Relaxed structures: MoCrC2

One point defect at a time was put into MoCrC2: Cr vacancy; Mo-on-Cr antisite; Mo vacancy. The perfect cell has 36 atoms. Its lattice was held, and the atoms relaxed.

A neutral Cr vacancy in MoCrC2 (P-3m1), 36-atom cell, relaxed in PBEsol (VASP):
{"group": "R-3m", "cell": {"a": 8.416, "c": 16.29}, "sites": [["C", "18h", 0.0996, 0.5498, 0.7441], ["C", "18h", 0.11, 0.2201, 0.7442], ["C", "18h", 0.1108, 0.2217, 0.411], ["Cr", "6c", 0, 0, 0.3323], ["Cr", "18f", 0, 0.3347, 0], ["Mo", "3b", 0, 0, 0.5], ["Mo", "6c", 0, 0, 0.1633], ["Mo", "18g", 0, 0.3339, 0.5]]}

A neutral Mo-on-Cr antisite in MoCrC2 (P-3m1), 36-atom cell, relaxed in PBEsol (VASP):
{"group": "R-3m", "cell": {"a": 8.416, "c": 16.29}, "sites": [["C", "18h", 0.1045, 0.5522, 0.7457], ["C", "18h", 0.1109, 0.2218, 0.4106], ["C", "18h", 0.111, 0.5555, 0.4106], ["Cr", "6c", 0, 0, 0.3335], ["Cr", "18f", 0, 0.336, 0], ["Mo", "3a", 0, 0, 0], ["Mo", "3b", 0, 0, 0.5], ["Mo", "6c", 0, 0, 0.1683], ["Mo", "18g", 0, 0.3333, 0.5]]}

A neutral Mo vacancy in MoCrC2 (P-3m1), 36-atom cell, relaxed in PBEsol (VASP):
{"group": "R-3m", "cell": {"a": 8.416, "c": 16.29}, "sites": [["C", "18h", 0.1064, 0.5532, 0.076], ["C", "18h", 0.1109, 0.2217, 0.0779], ["C", "18h", 0.1109, 0.5555, 0.4102], ["Cr", "3a", 0, 0, 0], ["Cr", "6c", 0, 0, 0.3376], ["Cr", "18f", 0, 0.3376, 0], ["Mo", "6c", 0, 0, 0.1666], ["Mo", "18g", 0, 0.3338, 0.5]]}
